Relaxed structures: RbAu4In2

In RbAu4In2, one Rb atom in 4 was replaced by Sr or Cs. All runs used one cell of 28 atoms, in which the atoms and the lattice relaxed.

RbAu4In2 (I4/mcm), relaxed in r2SCAN:
{"group": "I4/mcm", "cell": {"a": 8.936, "c": 8.319}, "sites": [["Au", "16l", 0.1523, 0.3477, 0.1654], ["In", "8h", 0.1412, 0.3588, 0.5], ["Rb", "4a", 0, 0, 0.25]]}

RbAu4In2 (I4/mcm), relaxed in PBEsol:
{"group": "I4/mcm", "cell": {"a": 8.79, "c": 8.311}, "sites": [["Au", "16l", 0.1505, 0.3495, 0.1656], ["In", "8h", 0.1445, 0.3555, 0.5], ["Rb", "4a", 0, 0, 0.25]]}

Sr substituting for Rb in RbAu4In2 (I4/mcm), 1 in 4, relaxed in r2SCAN:
{"group": "P422", "cell": {"a": 8.862, "c": 8.375}, "sites": [["Au", "8p", 0.1434, 0.337, 0.5864], ["Au", "8p", 0.1528, 0.3495, 0.916], ["In", "8p", 0.1445, 0.36, 0.2505], ["Rb", "1a", 0, 0, 0], ["Rb", "1c", 0.5, 0.5, 0], ["Rb", "1d", 0.5, 0.5, 0.5], ["Sr", "1b", 0, 0, 0.5]]}

Sr substituting for Rb in RbAu4In2 (I4/mcm), 1 in 4, relaxed in PBEsol:
{"group": "P422", "cell": {"a": 8.736, "c": 8.347}, "sites": [["Au", "8p", 0.1436, 0.3415, 0.5853], ["Au", "8p", 0.1507, 0.3507, 0.9159], ["In", "8p", 0.1471, 0.357, 0.2502], ["Rb", "1a", 0, 0, 0], ["Rb", "1c", 0.5, 0.5, 0], ["Rb", "1d", 0.5, 0.5, 0.5], ["Sr", "1b", 0, 0, 0.5]]}

Cs substituting for Rb in RbAu4In2 (I4/mcm), 1 in 4, relaxed in r2SCAN:
{"group": "P422", "cell": {"a": 9.01, "c": 8.286}, "sites": [["Au", "8p", 0.152, 0.3452, 0.9149], ["Au", "8p", 0.1576, 0.352, 0.5842], ["Cs", "1b", 0, 0, 0.5], ["In", "8p", 0.139, 0.3612, 0.2489], ["Rb", "1a", 0, 0, 0], ["Rb", "1c", 0.5, 0.5, 0], ["Rb", "1d", 0.5, 0.5, 0.5]]}

Cs substituting for Rb in RbAu4In2 (I4/mcm), 1 in 4, relaxed in PBEsol:
{"group": "P422", "cell": {"a": 8.845, "c": 8.289}, "sites": [["Au", "8p", 0.1504, 0.3482, 0.9155], ["Au", "8p", 0.154, 0.3524, 0.5843], ["Cs", "1b", 0, 0, 0.5], ["In", "8p", 0.1431, 0.357, 0.2493], ["Rb", "1a", 0, 0, 0], ["Rb", "1c", 0.5, 0.5, 0], ["Rb", "1d", 0.5, 0.5, 0.5]]}
